Relaxed structures: CuZnAs

In CuZnAs, one Zn atom in 8 was replaced by Ga or Cd. All runs used one cell of 24 atoms, in which the atoms and the lattice relaxed.

CuZnAs (F-43m), relaxed in r2SCAN+SOC:
{"group": "F-43m", "cell": {"a": 5.76}, "sites": [["As", "4c", 0.25, 0.25, 0.25], ["Cu", "4a", 0, 0, 0], ["Zn", "4d", 0.25, 0.25, 0.75]]}

CuZnAs (F-43m), relaxed in HSE03:
{"group": "F-43m", "cell": {"a": 5.805}, "sites": [["As", "4c", 0.25, 0.25, 0.25], ["Cu", "4a", 0, 0, 0], ["Zn", "4d", 0.25, 0.25, 0.75]]}

CuZnAs (F-43m), relaxed in HSE06:
{"group": "F-43m", "cell": {"a": 5.797}, "sites": [["As", "4c", 0.25, 0.25, 0.25], ["Cu", "4a", 0, 0, 0], ["Zn", "4d", 0.25, 0.25, 0.75]]}

Ga substituting for Zn in CuZnAs (F-43m), 1 in 8, relaxed in r2SCAN:
{"group": "F-43m", "cell": {"a": 11.548}, "sites": [["As", "4a", 0, 0, 0], ["As", "4b", 0, 0, 0.5], ["As", "24g", 0.0023, 0.25, 0.25], ["Cu", "16e", 0.1246, 0.1246, 0.1246], ["Cu", "16e", 0.1254, 0.1254, 0.6254], ["Ga", "4d", 0.25, 0.25, 0.75], ["Zn", "4c", 0.25, 0.25, 0.25], ["Zn", "24f", 0, 0, 0.2502]]}

Ga substituting for Zn in CuZnAs (F-43m), 1 in 8, relaxed in PBEsol:
{"group": "F-43m", "cell": {"a": 11.495}, "sites": [["As", "4a", 0, 0, 0], ["As", "4b", 0, 0, 0.5], ["As", "24g", 0.0024, 0.25, 0.25], ["Cu", "16e", 0.1246, 0.1246, 0.1246], ["Cu", "16e", 0.1252, 0.1252, 0.6252], ["Ga", "4d", 0.25, 0.25, 0.75], ["Zn", "4c", 0.25, 0.25, 0.25], ["Zn", "24f", 0, 0, 0.2501]]}

Ga substituting for Zn in CuZnAs (F-43m), 1 in 8, relaxed in r2SCAN+SOC:
{"group": "F-43m", "cell": {"a": 11.548}, "sites": [["As", "4a", 0, 0, 0], ["As", "4b", 0, 0, 0.5], ["As", "24g", 0.0023, 0.25, 0.25], ["Cu", "16e", 0.1246, 0.1246, 0.1246], ["Cu", "16e", 0.1254, 0.1254, 0.6254], ["Ga", "4d", 0.25, 0.25, 0.75], ["Zn", "4c", 0.25, 0.25, 0.25], ["Zn", "24f", 0, 0, 0.2501]]}

Ga substituting for Zn in CuZnAs (F-43m), 1 in 8, relaxed in HSE03:
{"group": "F-43m", "cell": {"a": 11.635}, "sites": [["As", "4a", 0, 0, 0], ["As", "4b", 0, 0, 0.5], ["As", "24g", 0.0019, 0.25, 0.25], ["Cu", "16e", 0.1246, 0.1246, 0.1246], ["Cu", "16e", 0.1254, 0.1254, 0.6254], ["Ga", "4d", 0.25, 0.25, 0.75], ["Zn", "4c", 0.25, 0.25, 0.25], ["Zn", "24f", 0, 0, 0.2501]]}

Ga substituting for Zn in CuZnAs (F-43m), 1 in 8, relaxed in HSE06:
{"group": "F-43m", "cell": {"a": 11.62}, "sites": [["As", "4a", 0, 0, 0], ["As", "4b", 0, 0, 0.5], ["As", "24g", 0.0019, 0.25, 0.25], ["Cu", "16e", 0.1246, 0.1246, 0.1246], ["Cu", "16e", 0.1254, 0.1254, 0.6254], ["Ga", "4d", 0.25, 0.25, 0.75], ["Zn", "4c", 0.25, 0.25, 0.25], ["Zn", "24f", 0, 0, 0.2501]]}

Cd substituting for Zn in CuZnAs (F-43m), 1 in 8, relaxed in r2SCAN:
{"group": "F-43m", "cell": {"a": 11.599}, "sites": [["As", "4a", 0, 0, 0], ["As", "4b", 0, 0, 0.5], ["As", "24g", 0.0026, 0.25, 0.25], ["Cd", "4d", 0.25, 0.25, 0.75], ["Cu", "16e", 0.1207, 0.1207, 0.6207], ["Cu", "16e", 0.1251, 0.1251, 0.1251], ["Zn", "4c", 0.25, 0.25, 0.25], ["Zn", "24f", 0, 0, 0.2483]]}

Cd substituting for Zn in CuZnAs (F-43m), 1 in 8, relaxed in PBEsol:
{"group": "F-43m", "cell": {"a": 11.543}, "sites": [["As", "4a", 0, 0, 0], ["As", "4b", 0, 0, 0.5], ["As", "24g", 0.0026, 0.25, 0.25], ["Cd", "4d", 0.25, 0.25, 0.75], ["Cu", "16e", 0.1208, 0.1208, 0.6208], ["Cu", "16e", 0.125, 0.125, 0.125], ["Zn", "4c", 0.25, 0.25, 0.25], ["Zn", "24f", 0, 0, 0.2484]]}

Cd substituting for Zn in CuZnAs (F-43m), 1 in 8, relaxed in r2SCAN+SOC:
{"group": "F-43m", "cell": {"a": 11.598}, "sites": [["As", "4a", 0, 0, 0], ["As", "4b", 0, 0, 0.5], ["As", "24g", 0.0026, 0.25, 0.25], ["Cd", "4d", 0.25, 0.25, 0.75], ["Cu", "16e", 0.1207, 0.1207, 0.6207], ["Cu", "16e", 0.1251, 0.1251, 0.1251], ["Zn", "4c", 0.25, 0.25, 0.25], ["Zn", "24f", 0, 0, 0.2483]]}

Cd substituting for Zn in CuZnAs (F-43m), 1 in 8, relaxed in HSE03:
{"group": "F-43m", "cell": {"a": 11.685}, "sites": [["As", "4a", 0, 0, 0], ["As", "4b", 0, 0, 0.5], ["As", "24g", 0.0025, 0.25, 0.25], ["Cd", "4d", 0.25, 0.25, 0.75], ["Cu", "16e", 0.121, 0.121, 0.621], ["Cu", "16e", 0.1251, 0.1251, 0.1251], ["Zn", "4c", 0.25, 0.25, 0.25], ["Zn", "24f", 0, 0, 0.2483]]}

Cd substituting for Zn in CuZnAs (F-43m), 1 in 8, relaxed in HSE06:
{"group": "F-43m", "cell": {"a": 11.669}, "sites": [["As", "4a", 0, 0, 0], ["As", "4b", 0, 0, 0.5], ["As", "24g", 0.0024, 0.25, 0.25], ["Cd", "4d", 0.25, 0.25, 0.75], ["Cu", "16e", 0.121, 0.121, 0.621], ["Cu", "16e", 0.1251, 0.1251, 0.1251], ["Zn", "4c", 0.25, 0.25, 0.25], ["Zn", "24f", 0, 0, 0.2484]]}
